Relaxed structures: WMoSSe3

Sheets with different numbers of (001) layers were taken from layered WMoSSe3, stacked as in the bulk. Indices refer to the conventional cell of the ordered crystal (P2/m). Each sheet stands free in vacuum, and its atoms and in-plane lattice relaxed.

A sheet of WMoSSe3 (P2/m), 1 layer, relaxed in HSE06+D3 (VASP):
6
Lattice="3.2348 0 0 0 5.6005 0 0 0 16.4332" pbc="T T F"
Se 1.617 0.994 6.535
S 0 3.797 6.703
Mo 0 1.938 8.209
W 1.617 4.716 8.21
Se 1.617 0.995 9.869
Se 0 3.793 9.901

A sheet of WMoSSe3 (P2/m), 1 layer, relaxed in rVV10 (our DFT code):
6
Lattice="3.3145 0 0 0 5.7399 0 0 0 16.4332" pbc="T T F"
Se 1.657 1.017 6.499
S 0 3.894 6.679
Mo 0 1.988 8.208
W 1.657 4.833 8.207
Se 1.657 1.016 9.9
Se 0 3.891 9.935

A sheet of WMoSSe3 (P2/m), 1 layer, relaxed in r2SCAN+D3(BJ) (our DFT code):
6
Lattice="3.2683 0 0 0 5.6601 0 0 0 16.4332" pbc="T T F"
Se 1.634 1.002 6.532
S 0 3.84 6.702
Mo 0 1.96 8.21
W 1.634 4.766 8.209
Se 1.634 1.002 9.871
Se 0 3.837 9.903

A sheet of WMoSSe3 (P2/m), 2 layers, relaxed in HSE06+D3 (VASP):
12
Lattice="3.2332 0 0 0 5.5975 0 0 0 23.0439" pbc="T T F"
Se 1.617 0.994 6.535
S 0 3.794 6.702
Mo 0 1.937 8.209
W 1.617 4.713 8.209
Se 1.617 0.993 9.868
Se 0 3.791 9.899
Se 0 1.925 13.145
Se 1.617 4.724 13.176
W 1.617 1.003 14.835
Mo 0 3.78 14.835
S 0 1.923 16.342
Se 1.617 4.723 16.509

A sheet of WMoSSe3 (P2/m), 2 layers, relaxed in rVV10 (our DFT code):
12
Lattice="3.316 0 0 0 5.7423 0 0 0 23.0439" pbc="T T F"
Se 1.658 1.017 6.492
S 0 3.895 6.673
Mo 0 1.988 8.201
W 1.658 4.835 8.199
Se 1.658 1.015 9.894
Se 0 3.892 9.928
Se 0 1.972 13.116
Se 1.658 4.849 13.15
W 1.658 1.03 14.845
Mo 0 3.876 14.843
S 0 1.969 16.371
Se 1.658 4.847 16.552

A sheet of WMoSSe3 (P2/m), 2 layers, relaxed in r2SCAN+D3(BJ) (our DFT code):
12
Lattice="3.2667 0 0 0 5.6573 0 0 0 23.0439" pbc="T T F"
Se 1.633 1.001 6.551
S 0 3.838 6.721
Mo 0 1.958 8.229
W 1.633 4.764 8.228
Se 1.633 1 9.89
Se 0 3.835 9.921
Se 0 1.943 13.123
Se 1.633 4.777 13.154
W 1.633 1.014 14.816
Mo 0 3.819 14.815
S 0 1.94 16.323
Se 1.633 4.776 16.493
